Hexagonal Sr3Ir from first principles

This crystal was derived from Sr3Pt (P6322) by replacing Pt by Ir.

How was it computed?
The geometry is from r2SCAN (our DFT code, 500 eV cutoff) under symmetry constraints. Values from the hybrid HSE06 (our DFT code), PBEsol (our DFT code) and the machine-learned potential MACE-MPA-0 follow a separate relaxation.

Computing times, on virtual CPUs of a shared AMD EPYC server
Method | k-points | One run
r2SCAN (our DFT code) | 6×6×5 | 54 s on 1 CPU
r2SCAN (VASP) | 6×6×5 | not given
PBEsol (our DFT code) | 6×6×5 | 42 s on 1 CPU
r2SCAN+rVV10 (our DFT code) | 6×6×5 | 41 s on 1 CPU
TM (VASP) | 6×6×5 | not given
HSE06 (our DFT code) | 6×6×5 | 49 s on 8 CPUs
MACE-MPA-0 | n/a | under 1 s on 1 CPU
One run is the wall time to compute the 8-atom cell from scratch, at fixed geometry with those k-points, plus any analysis of its bands, orbitals and charges, which differs between methods.

HSE06 tends to make a metal's bands too wide and its moments too large, so a GGA is often nearer to measurement. The density of states is a broadened average over interpolated bands, and can be 20% or more from the value at the Fermi level itself.

Where are the atoms?
The crystal is hexagonal (P6322). Its primitive cell in POSCAR format:
Sr3Ir
1.0
7.2944 0 0
-3.6472 6.3172 0
0 0 7.0532
Sr Ir
6 2
Direct
0.3462 0 0.5
0.3462 0.3462 0
0 0.3462 0.5
0.6538 0 0
0.6538 0.6538 0.5
0 0.6538 0
0.3333 0.6667 0.75
0.6667 0.3333 0.25

What does the calculation predict?
Formation energy (eV/atom): r2SCAN gives −0.170, HSE06 gives −0.138, PBEsol gives −0.100, MACE-MPA-0 gives −0.157
Volume per atom (Å³): r2SCAN gives 40.63, HSE06 gives 40.71, PBEsol gives 38.62, MACE-MPA-0 gives 41.12
Bulk modulus (GPa): HSE06 gives 22, PBEsol gives 23, MACE-MPA-0 gives 24
Density of states at E_F (states/eV per atom): r2SCAN gives 0.52, HSE06 gives 0.47, PBEsol gives 0.56
Shear modulus (GPa): HSE06 gives 13, PBEsol gives 13, MACE-MPA-0 gives 11
Debye temperature from elasticity (K): HSE06 gives 161, PBEsol gives 159, MACE-MPA-0 gives 152
Highest phonon at Γ (cm⁻¹): HSE06 gives 150, PBEsol gives 154, MACE-MPA-0 gives 146

It has no band gap in r2SCAN. It has none in HSE06 either.

What is known of its stability?
At 0 K, PBEsol finds no imaginary vibration at the zone centre.